Tetragonal HgMg4O5 from first principles

This crystal was modelled from CdZn4O5 (I4/mmm; itself made from ZnO by substitution) by replacing Zn by Mg, then replacing Cd by Hg.

How was it computed?
We optimised the atoms and lattice with plane-wave r2SCAN in VASP, keeping the symmetry. For comparison we relaxed it with the machine-learned potential MACE-MPA-0.

Computing times, on virtual CPUs of a shared Intel Xeon server
Method | k-points | One run
r2SCAN (VASP) | 10×10×10 | 2.9 min on 2 CPUs
LAK (VASP) | 10×10×10 | 11 min on 1 CPU
mTASK (VASP) | 10×10×10 | 5.5 min on 1 CPU
HSE06 (VASP) | 10×10×10 | 91 min on 16 CPUs
MACE-MPA-0 | n/a | under 1 s on 1 CPU
One run is the wall time to compute the 10-atom cell from scratch, at fixed geometry with those k-points, plus any analysis of its bands, orbitals and charges, which differs between methods. HSE06 (VASP) takes its exact exchange from every second k-point along each axis.

A machine-learned potential finds that this structure, once disturbed, distorts and gains at least 69 meV per atom. The density of states is a broadened average over interpolated bands, and can be 20% or more from the value at the Fermi level itself.

What does the calculation predict?
Property | r2SCAN | MACE-MPA-0
Formation energy (eV/atom) | −2.327 | −2.200
Volume per atom (Å³) | 10.76 | 11.08
Bulk modulus (GPa) | n/a | 117
Density of states at E_F (states/eV per atom) | 0.04 | n/a

It has no band gap in r2SCAN.

What is known of its stability?
At 0 K, MACE-MPA-0 finds it unstable, with imaginary vibration at the zone centre (down to 110i cm⁻¹).

Where are the atoms?
The crystal is tetragonal, I4/mmm (No. 139), with a = 3.101 Å, c = 22.376 Å. Its sites are O 4e (0, 0, 0.2960), 4e (0, 0, 0.1132), 2b (0, 0, 1/2); Mg 4e (0, 0, 0.3882), 4e (0, 0, 0.2045); Hg 2a (0, 0, 0).